Hexagonal Zr4InB2Se from first principles

Zr4InB2Se was modelled from Zr4InC2Se (P-6m2) by replacing C by B.

Structure relaxed by r2SCAN in our DFT code. Relaxed separately: PBEsol (our DFT code) and the machine-learned potential SevenNet-0.

Computing times, on virtual CPUs of a shared AMD EPYC server
Method | k-points | One run
r2SCAN (our DFT code) | 13×13×3 | 65 s on 1 CPU
PBEsol (our DFT code) | 13×13×3 | 53 s on 1 CPU
r2SCAN+rVV10 (VASP) | 13×13×3 | not given
HSE06 (our DFT code) | 11×11×3 | 70 s on 8 CPUs
SevenNet-0 | n/a | under 1 s on 1 CPU
One run is the wall time to compute the 8-atom cell from scratch, at fixed geometry with those k-points, plus any analysis of its bands, orbitals and charges, which differs between methods.

The resistivity is only the part that phonons cause in a perfect, ordered crystal, by the Boltzmann equation with harmonic phonons and no thermal expansion. In tests, half of 74 compounds measured 1.1 to 2 times r2SCAN's value, or 1.2 to 2.1 times PBEsol's, in part from their defects. A quarter measured more, carbides often several times as much, and a few about a third less than was computed. The mean over directions is the inverse of the mean conductivity, and is near a polycrystal's value. The density of states is a broadened average over interpolated bands, and can be 20% or more from the value at the Fermi level itself.

The crystal is hexagonal (P-6m2). Its primitive cell in extended XYZ format, in Å:
8
Lattice="3.5216 0 0 -1.7608 3.0498 0 0 0 13.948" pbc="T T T"
B 1.761 1.017 3.765
B 1.761 1.017 10.183
Se 0 2.033 6.974
Zr 0 0 5.056
Zr 0 0 8.892
Zr 0 2.033 2.476
Zr 0 2.033 11.472
In 0 0 0

Property | Method and value
Formation energy (eV/atom) | r2SCAN gives −0.889, PBEsol gives −0.804, SevenNet-0 gives −0.832
Volume per atom (Å³) | r2SCAN gives 18.73, PBEsol gives 18.13, SevenNet-0 gives 18.40
Resistivity from phonons at 300 K (mean over directions), in μΩ cm | r2SCAN gives 46.7, PBEsol gives 45.6
Bulk modulus (GPa) | PBEsol gives 118, SevenNet-0 gives 113
Density of states at E_F (states/eV per atom) | r2SCAN gives 0.43, PBEsol gives 0.50

It has no band gap in r2SCAN, and the states at the Fermi level are mainly Zr d. It has none in HSE06 either.

At 0 K, r2SCAN finds no imaginary vibration in a supercell of 256 atoms.